Relaxed structures: Ni2GeSi

A uniaxial stress strained Ni2GeSi along [010]. Positive strain is tensile. Indices refer to the conventional cell of the ordered crystal (P21/m). The atoms and the rest of the lattice relaxed, so that the only stress is the imposed one.

Ni2GeSi (P21/m), -2% uniaxial strain along [010], relaxed in PBE (VASP):
{"group": "P2_1/m", "cell": {"a": 5.331, "b": 3.337, "c": 5.825, "beta": 90.01}, "sites": [["Ge", "2e", 0.3119, 0.25, 0.0853], ["Ni", "2e", 0, 0.75, 0.2023], ["Ni", "2e", 0.4884, 0.25, 0.679], ["Si", "2e", 0.1843, 0.75, 0.5755]]}

Ni2GeSi (P21/m), -1% uniaxial strain along [010], relaxed in PBE (VASP):
{"group": "P2_1/m", "cell": {"a": 5.31, "b": 3.371, "c": 5.795, "beta": 90.01}, "sites": [["Ge", "2e", 0.3121, 0.75, 0.9128], ["Ni", "2e", 0.0006, 0.25, 0.7979], ["Ni", "2e", 0.4882, 0.75, 0.3211], ["Si", "2e", 0.1841, 0.25, 0.4226]]}

Ni2GeSi (P21/m), +1% uniaxial strain along [010], relaxed in PBE (VASP):
{"group": "P2_1/m", "cell": {"a": 5.274, "b": 3.439, "c": 5.742, "beta": 90.06}, "sites": [["Ge", "2e", 0.3125, 0.75, 0.909], ["Ni", "2e", 0.0014, 0.25, 0.7981], ["Ni", "2e", 0.4878, 0.75, 0.3211], ["Si", "2e", 0.1836, 0.25, 0.4189]]}

Ni2GeSi (P21/m), +2% uniaxial strain along [010], relaxed in PBE (VASP):
{"group": "P2_1/m", "cell": {"a": 5.256, "b": 3.473, "c": 5.714, "beta": 90.08}, "sites": [["Ge", "2e", 0.3127, 0.75, 0.907], ["Ni", "2e", 0.0019, 0.25, 0.7982], ["Ni", "2e", 0.4875, 0.75, 0.3212], ["Si", "2e", 0.1833, 0.25, 0.417]]}

Ni2GeSi (P21/m), +2% uniaxial strain along [010], other dimensions held, relaxed in PBE (VASP):
{"group": "P2_1/m", "cell": {"a": 5.292, "b": 3.473, "c": 5.77, "beta": 90.03}, "sites": [["Ge", "2e", 0.3115, 0.75, 0.9085], ["Ni", "2e", 0.0008, 0.25, 0.7965], ["Ni", "2e", 0.4885, 0.75, 0.3206], ["Si", "2e", 0.1846, 0.25, 0.4183]]}
